Relaxed structures: NbRhAs2

In NbRhAs2, one Rh atom in 8 was replaced by Co, Ni or Au. All runs used one cell of 32 atoms, in which the atoms and the lattice relaxed.

NbRhAs2 (Pnma), relaxed in r2SCAN+rVV10:
{"group": "Pnma", "cell": {"a": 5.683, "b": 3.554, "c": 12.8}, "sites": [["As", "4c", 0.1593, 0.25, 0.6965], ["As", "4c", 0.1863, 0.25, 0.9627], ["Nb", "4c", 0.0041, 0.25, 0.1719], ["Rh", "4c", 0.0094, 0.25, 0.4092]]}

NbRhAs2 (Pnma), relaxed in HISS:
{"group": "Pnma", "cell": {"a": 5.646, "b": 3.523, "c": 12.711}, "sites": [["As", "4c", 0.1594, 0.25, 0.6964], ["As", "4c", 0.1842, 0.25, 0.9632], ["Nb", "4c", 0.0037, 0.25, 0.1718], ["Rh", "4c", 0.0078, 0.25, 0.4088]]}

NbRhAs2 (Pnma), relaxed in HSE06:
{"group": "Pnma", "cell": {"a": 5.657, "b": 3.544, "c": 12.743}, "sites": [["As", "4c", 0.1592, 0.25, 0.6963], ["As", "4c", 0.1848, 0.25, 0.9629], ["Nb", "4c", 0.0039, 0.25, 0.1721], ["Rh", "4c", 0.0081, 0.25, 0.409]]}

Co substituting for Rh in NbRhAs2 (Pnma), 1 in 8, relaxed in r2SCAN:
32
Lattice="-5.6849 3.5533 0.0052 5.6849 3.5533 -0.0052 0.0115 -3.5533 -12.8134" pbc="T T T"
As 1.104 0.888 -12.391
As 1.055 -2.665 -12.342
Rh -2.888 -0.907 -11.668
Rh 2.797 -0.869 -11.673
Nb -0.01 -0.886 -10.628
Nb -0.01 2.663 -10.628
As -1.928 0.888 -10.314
As 3.765 0.888 -10.297
As -4.77 0.888 -8.929
As 0.919 0.888 -8.939
Nb -2.853 2.664 -8.611
Nb 2.832 2.666 -8.617
Rh -0.036 -0.886 -7.574
Rh -0.036 2.663 -7.574
As -1.771 0.888 -6.883
As 3.913 0.888 -6.888
As -3.893 2.667 -5.912
As 1.792 2.663 -5.917
Rh 0.061 0.888 -5.236
Rh 0.056 4.442 -5.24
Nb -2.806 0.888 -4.179
Nb 2.861 0.888 -4.17
As -0.898 2.668 -3.883
As 4.787 2.662 -3.888
As -3.72 2.622 -2.453
As 1.965 2.708 -2.459
Nb 0.02 0.888 -2.206
Nb 0.015 4.442 -2.185
Co 2.868 4.442 -1.161
Rh -2.794 4.442 -1.147
As -1.108 2.62 -0.51
As -1.108 6.264 -0.51

Co substituting for Rh in NbRhAs2 (Pnma), 1 in 8, relaxed in PBEsol:
32
Lattice="-5.6193 3.554 0.0049 5.6193 3.554 -0.0049 0.0109 -3.554 -12.6617" pbc="T T T"
As 1.034 -2.666 -12.191
As 1.072 0.889 -12.247
Rh -2.869 -0.909 -11.535
Rh 2.75 -0.868 -11.54
Nb -0.024 -0.885 -10.495
Nb -0.024 2.662 -10.495
As -1.921 0.889 -10.197
As 3.711 0.889 -10.176
As -4.728 0.889 -8.821
As 0.896 0.889 -8.831
Nb -2.834 2.664 -8.516
Nb 2.786 2.667 -8.521
Rh -0.051 -0.887 -7.479
Rh -0.051 2.664 -7.479
As -1.763 0.889 -6.803
As 3.855 0.889 -6.807
As -3.836 2.667 -5.84
As 1.783 2.664 -5.845
Rh 0.074 0.889 -5.182
Rh 0.071 4.443 -5.184
Nb -2.762 0.889 -4.121
Nb 2.84 0.889 -4.114
As -0.875 2.668 -3.841
As 4.745 2.663 -3.846
As -3.664 2.626 -2.419
As 1.956 2.706 -2.424
Nb 0.035 0.889 -2.189
Nb 0.029 4.443 -2.167
Rh -2.745 4.443 -1.125
Co 2.851 4.443 -1.142
As -1.083 2.615 -0.507
As -1.083 6.27 -0.507

Co substituting for Rh in NbRhAs2 (Pnma), 1 in 8, relaxed in r2SCAN+rVV10:
32
Lattice="-5.6659 3.5486 0.0047 5.6659 3.5486 -0.0047 0.0105 -3.5486 -12.7597" pbc="T T T"
As 1.047 -2.661 -12.291
As 1.095 0.887 -12.34
Rh -2.884 -0.906 -11.621
Rh 2.781 -0.868 -11.626
Nb -0.015 -0.885 -10.583
Nb -0.015 2.659 -10.583
As -1.927 0.887 -10.272
As 3.749 0.887 -10.255
As -4.759 0.887 -8.891
As 0.911 0.887 -8.899
Nb -2.848 2.661 -8.575
Nb 2.818 2.662 -8.58
Rh -0.044 -0.886 -7.541
Rh -0.044 2.66 -7.541
As -1.769 0.887 -6.852
As 3.895 0.887 -6.855
As -3.875 2.663 -5.89
As 1.791 2.66 -5.895
Rh 0.069 0.887 -5.217
Rh 0.064 4.436 -5.219
Nb -2.793 0.887 -4.162
Nb 2.855 0.887 -4.153
As -0.891 2.664 -3.87
As 4.775 2.659 -3.874
As -3.703 2.618 -2.442
As 1.962 2.705 -2.446
Nb 0.023 0.887 -2.198
Nb 0.018 4.436 -2.177
Co 2.864 4.436 -1.154
Rh -2.78 4.436 -1.141
As -1.101 2.616 -0.507
As -1.101 6.256 -0.507

Co substituting for Rh in NbRhAs2 (Pnma), 1 in 8, relaxed in HSE06:
32
Lattice="-5.6412 3.5379 0.0053 5.6412 3.5379 -0.0053 0.0117 -3.5379 -12.7035" pbc="T T T"
As 1.085 0.884 -12.285
As 1.036 -2.653 -12.242
Rh -2.864 -0.907 -11.572
Rh 2.777 -0.862 -11.578
Nb -0.015 -0.882 -10.535
Nb -0.015 2.651 -10.535
As -1.921 0.884 -10.232
As 3.73 0.884 -10.213
As 0.905 0.884 -8.859
As -4.742 0.884 -8.849
Nb -2.836 2.652 -8.542
Nb 2.805 2.655 -8.547
Rh -0.037 -0.882 -7.51
Rh -0.037 2.651 -7.51
As -1.772 0.884 -6.82
As 3.868 0.884 -6.825
As -3.853 2.655 -5.866
As 1.788 2.652 -5.871
Rh 0.06 0.884 -5.191
Rh 0.054 4.422 -5.194
Nb -2.782 0.884 -4.142
Nb 2.844 0.884 -4.134
As -0.886 2.656 -3.852
As 4.755 2.651 -3.858
As -3.682 2.607 -2.424
As 1.959 2.699 -2.429
Nb 0.023 0.884 -2.186
Nb 0.021 4.422 -2.17
Co 2.845 4.422 -1.158
Rh -2.773 4.422 -1.137
As -1.076 2.614 -0.496
As -1.076 6.231 -0.496

Ni substituting for Rh in NbRhAs2 (Pnma), 1 in 8, relaxed in r2SCAN:
32
Lattice="-5.7007 3.5476 0.0056 5.7007 3.5476 -0.0056 0.0123 -3.5476 -12.8174" pbc="T T T"
As 1.088 0.887 -12.388
As 1.08 -2.661 -12.333
Rh -2.891 -0.911 -11.674
Rh 2.81 -0.862 -11.68
Nb -0.013 -0.882 -10.634
Nb -0.013 2.656 -10.634
As -1.937 0.887 -10.312
As 3.78 0.887 -10.292
As -4.787 0.887 -8.929
As 0.919 0.887 -8.941
Nb -2.866 2.66 -8.609
Nb 2.834 2.661 -8.615
Rh -0.039 -0.884 -7.576
Rh -0.039 2.658 -7.576
As -1.78 0.887 -6.886
As 3.925 0.887 -6.892
As -3.908 2.662 -5.916
As 1.793 2.659 -5.921
Rh 0.053 0.887 -5.244
Rh 0.053 4.434 -5.242
Nb -2.817 0.887 -4.178
Nb 2.874 0.887 -4.182
As -0.903 2.66 -3.887
As 4.798 2.661 -3.893
As -3.749 2.652 -2.48
As 1.952 2.67 -2.485
Nb 0.007 0.887 -2.206
Nb 0.029 4.434 -2.188
Ni 2.908 4.434 -1.166
Rh -2.8 4.434 -1.137
As -1.083 2.636 -0.492
As -1.083 6.233 -0.492

Ni substituting for Rh in NbRhAs2 (Pnma), 1 in 8, relaxed in PBEsol:
32
Lattice="-5.6355 3.5478 0.0056 5.6355 3.5478 -0.0056 0.0124 -3.5478 -12.6667" pbc="T T T"
As 1.056 -2.661 -12.186
As 1.06 0.887 -12.243
Rh -2.872 -0.914 -11.543
Rh 2.763 -0.86 -11.548
Nb -0.025 -0.881 -10.502
Nb -0.025 2.655 -10.502
As -1.929 0.887 -10.196
As 3.726 0.887 -10.173
As -4.744 0.887 -8.822
As 0.896 0.887 -8.834
Nb -2.846 2.66 -8.515
Nb 2.789 2.661 -8.52
Rh -0.054 -0.885 -7.482
Rh -0.054 2.658 -7.482
As -1.771 0.887 -6.805
As 3.868 0.887 -6.812
As 1.785 2.66 -5.851
As -3.851 2.662 -5.845
Rh 0.068 0.887 -5.187
Rh 0.069 4.435 -5.185
Nb -2.772 0.887 -4.121
Nb 2.854 0.887 -4.127
As 4.756 2.661 -3.851
As -0.88 2.661 -3.845
As 1.943 2.672 -2.45
As -3.692 2.65 -2.445
Nb 0.022 0.887 -2.186
Nb 0.041 4.435 -2.17
Rh -2.753 4.435 -1.119
Ni 2.888 4.435 -1.145
As -1.059 2.634 -0.488
As -1.059 6.235 -0.488

Ni substituting for Rh in NbRhAs2 (Pnma), 1 in 8, relaxed in r2SCAN+rVV10:
32
Lattice="-5.6818 3.5427 0.005 5.6818 3.5427 -0.005 0.011 -3.5427 -12.7647" pbc="T T T"
As 1.07 -2.657 -12.284
As 1.079 0.886 -12.338
Rh -2.889 -0.91 -11.628
Rh 2.792 -0.862 -11.633
Nb -0.018 -0.881 -10.589
Nb -0.018 2.652 -10.589
As -1.935 0.886 -10.271
As 3.762 0.886 -10.252
As -4.775 0.886 -8.892
As 0.91 0.886 -8.902
Nb -2.861 2.657 -8.574
Nb 2.82 2.657 -8.579
Rh -0.047 -0.884 -7.543
Rh -0.047 2.655 -7.543
As -1.777 0.886 -6.855
As 3.908 0.886 -6.86
As -3.891 2.659 -5.895
As 1.791 2.655 -5.9
Rh 0.06 0.886 -5.224
Rh 0.061 4.428 -5.221
Nb -2.804 0.886 -4.162
Nb 2.868 0.886 -4.165
As -0.895 2.656 -3.873
As 4.787 2.658 -3.878
As -3.731 2.646 -2.467
As 1.95 2.668 -2.472
Nb 0.011 0.886 -2.197
Nb 0.032 4.428 -2.18
Ni 2.905 4.428 -1.157
Rh -2.785 4.428 -1.132
As -1.077 2.632 -0.489
As -1.077 6.225 -0.489

Ni substituting for Rh in NbRhAs2 (Pnma), 1 in 8, relaxed in HSE06:
32
Lattice="-5.6575 3.5311 0.0065 5.6575 3.5311 -0.0065 0.0143 -3.5311 -12.7144" pbc="T T T"
As 1.063 0.883 -12.291
As 1.067 -2.648 -12.235
Rh -2.868 -0.911 -11.581
Rh 2.789 -0.854 -11.588
Nb -0.017 -0.878 -10.546
Nb -0.017 2.643 -10.546
As -1.93 0.883 -10.236
As 3.747 0.883 -10.211
As -4.758 0.883 -8.851
As 0.905 0.883 -8.865
Nb -2.85 2.647 -8.541
Nb 2.808 2.65 -8.548
Rh -0.039 -0.88 -7.514
Rh -0.039 2.645 -7.514
As -1.78 0.883 -6.825
As 3.882 0.883 -6.833
As 1.792 2.646 -5.879
As -3.865 2.65 -5.873
Rh 0.052 0.883 -5.203
Rh 0.051 4.414 -5.2
Nb -2.792 0.883 -4.144
Nb 2.859 0.883 -4.148
As -0.888 2.647 -3.86
As 4.77 2.65 -3.866
As -3.712 2.643 -2.457
As 1.945 2.653 -2.463
Nb 0.015 0.883 -2.19
Nb 0.037 4.414 -2.175
Ni 2.892 4.414 -1.161
Rh -2.777 4.414 -1.126
As -1.056 2.626 -0.481
As -1.056 6.202 -0.481

Au substituting for Rh in NbRhAs2 (Pnma), 1 in 8, relaxed in r2SCAN:
32
Lattice="-5.7497 3.5575 -0.0018 5.7497 3.5575 0.0018 -0.0043 -3.5575 -12.8778" pbc="T T T"
As 1.119 -2.668 -12.356
As 1.051 0.889 -12.332
Rh -2.906 -0.889 -11.708
Rh 2.844 -0.89 -11.707
Nb -0.023 -0.889 -10.651
Nb -0.023 2.668 -10.651
As -1.954 0.889 -10.321
As 3.802 0.889 -10.328
As -4.833 0.889 -8.958
As 0.916 0.889 -8.958
Nb -2.905 2.67 -8.646
Nb 2.844 2.666 -8.644
Rh -0.052 -0.889 -7.604
Rh -0.052 2.668 -7.604
As -1.807 0.889 -6.927
As 3.952 0.889 -6.933
As -3.962 2.665 -5.969
As 1.788 2.671 -5.967
Rh 0.02 0.889 -5.279
Rh 0.028 4.447 -5.267
Nb 2.898 0.889 -4.267
Nb -2.876 0.889 -4.232
As -0.938 2.663 -3.926
As 4.811 2.673 -3.924
As 1.887 2.589 -2.607
As -3.863 2.747 -2.609
Nb -0.026 0.889 -2.213
Nb 0.022 4.447 -2.232
Rh -2.849 4.447 -1.169
Au 3.009 4.447 -1.186
As -0.995 2.75 -0.435
As -0.995 6.144 -0.435

Au substituting for Rh in NbRhAs2 (Pnma), 1 in 8, relaxed in PBEsol:
32
Lattice="-5.6838 3.5554 0.0013 5.6838 3.5554 -0.0013 0.0026 -3.5554 -12.7304" pbc="T T T"
As 1.087 -2.667 -12.225
As 1.038 0.889 -12.186
Rh -2.886 -0.889 -11.581
Rh 2.798 -0.889 -11.582
Nb -0.033 -0.89 -10.523
Nb -0.033 2.668 -10.523
As -1.94 0.889 -10.206
As 3.748 0.889 -10.215
As -4.785 0.889 -8.851
As 0.897 0.889 -8.854
Nb -2.881 2.669 -8.553
Nb 2.803 2.664 -8.554
Rh -0.062 -0.888 -7.511
Rh -0.062 2.666 -7.511
As 3.9 0.889 -6.857
As -1.793 0.889 -6.846
As -3.899 2.664 -5.898
As 1.785 2.669 -5.899
Rh 0.045 0.889 -5.221
Rh 0.051 4.444 -5.212
Nb -2.823 0.889 -4.176
Nb 2.886 0.889 -4.213
As -0.909 2.661 -3.881
As 4.775 2.672 -3.882
As 1.881 2.594 -2.579
As -3.803 2.739 -2.578
Nb -0.009 0.889 -2.186
Nb 0.039 4.444 -2.211
Rh -2.798 4.444 -1.152
Au 2.98 4.444 -1.166
As -0.977 2.751 -0.429
As -0.977 6.137 -0.429

Au substituting for Rh in NbRhAs2 (Pnma), 1 in 8, relaxed in r2SCAN+rVV10:
32
Lattice="-5.7301 3.5521 -0.0015 5.7301 3.5521 0.0015 -0.0036 -3.5521 -12.825" pbc="T T T"
As 1.106 -2.664 -12.313
As 1.044 0.888 -12.285
Rh -2.906 -0.888 -11.663
Rh 2.824 -0.889 -11.661
Nb -0.028 -0.889 -10.608
Nb -0.028 2.665 -10.608
As -1.952 0.888 -10.281
As 3.783 0.888 -10.29
As -4.82 0.888 -8.92
As 0.908 0.888 -8.921
Nb -2.898 2.667 -8.611
Nb 2.832 2.661 -8.609
Rh -0.057 -0.888 -7.571
Rh -0.057 2.664 -7.571
As -1.804 0.888 -6.896
As 3.937 0.888 -6.903
As -3.944 2.662 -5.945
As 1.787 2.666 -5.944
Rh 0.028 0.888 -5.258
Rh 0.037 4.44 -5.246
Nb -2.861 0.888 -4.215
Nb 2.893 0.888 -4.248
As -0.929 2.659 -3.91
As 4.801 2.669 -3.909
As 1.887 2.588 -2.594
As -3.843 2.74 -2.595
Nb -0.019 0.888 -2.201
Nb 0.027 4.44 -2.222
Rh -2.83 4.44 -1.164
Au 3.004 4.44 -1.178
As -0.991 2.746 -0.431
As -0.991 6.134 -0.431

Au substituting for Rh in NbRhAs2 (Pnma), 1 in 8, relaxed in HISS:
32
Lattice="-5.6999 3.5197 -0.0036 5.6999 3.5197 0.0036 -0.0082 -3.5197 -12.7442" pbc="T T T"
As 1.099 -2.64 -12.229
As 1.02 0.88 -12.209
Rh -2.879 -0.881 -11.586
Rh 2.821 -0.879 -11.582
Nb -0.026 -0.882 -10.541
Nb -0.026 2.642 -10.541
As -1.941 0.88 -10.22
As 3.764 0.88 -10.219
As -4.798 0.88 -8.86
As 0.903 0.88 -8.862
Nb -2.884 2.64 -8.554
Nb 2.816 2.64 -8.55
Rh -0.051 -0.878 -7.524
Rh -0.051 2.638 -7.524
As 3.903 0.88 -6.853
As -1.809 0.88 -6.845
As -3.912 2.636 -5.919
As 1.788 2.644 -5.915
Rh 0.016 0.88 -5.222
Rh 0.024 4.4 -5.212
Nb -2.85 0.88 -4.19
Nb 2.875 0.88 -4.228
As -0.927 2.636 -3.889
As 4.773 2.644 -3.885
As 1.868 2.553 -2.586
As -3.832 2.726 -2.589
Nb -0.031 0.88 -2.192
Nb 0.027 4.4 -2.206
Rh -2.832 4.4 -1.16
Au 2.967 4.4 -1.163
As -0.972 2.717 -0.426
As -0.972 6.082 -0.426

Au substituting for Rh in NbRhAs2 (Pnma), 1 in 8, relaxed in HSE06:
32
Lattice="-5.7106 3.5388 -0.0022 5.7106 3.5388 0.0022 -0.0051 -3.5388 -12.7792" pbc="T T T"
As 1.101 -2.654 -12.264
As 1.03 0.885 -12.237
Rh -2.886 -0.886 -11.621
Rh 2.824 -0.883 -11.619
Nb -0.028 -0.886 -10.566
Nb -0.028 2.655 -10.566
As -1.947 0.885 -10.247
As 3.77 0.885 -10.25
As -4.807 0.885 -8.884
As 0.903 0.885 -8.886
Nb -2.89 2.655 -8.581
Nb 2.82 2.653 -8.579
Rh -0.052 -0.883 -7.543
Rh -0.052 2.653 -7.543
As -1.808 0.885 -6.867
As 3.914 0.885 -6.875
As -3.92 2.651 -5.931
As 1.791 2.657 -5.929
Rh 0.021 0.885 -5.238
Rh 0.03 4.424 -5.228
Nb -2.851 0.885 -4.198
Nb 2.885 0.885 -4.236
As -0.925 2.65 -3.899
As 4.786 2.659 -3.897
As 1.876 2.571 -2.592
As -3.835 2.737 -2.594
Nb -0.026 0.885 -2.198
Nb 0.029 4.424 -2.215
Rh -2.833 4.424 -1.162
Au 2.98 4.424 -1.168
As -0.977 2.735 -0.427
As -0.977 6.112 -0.427
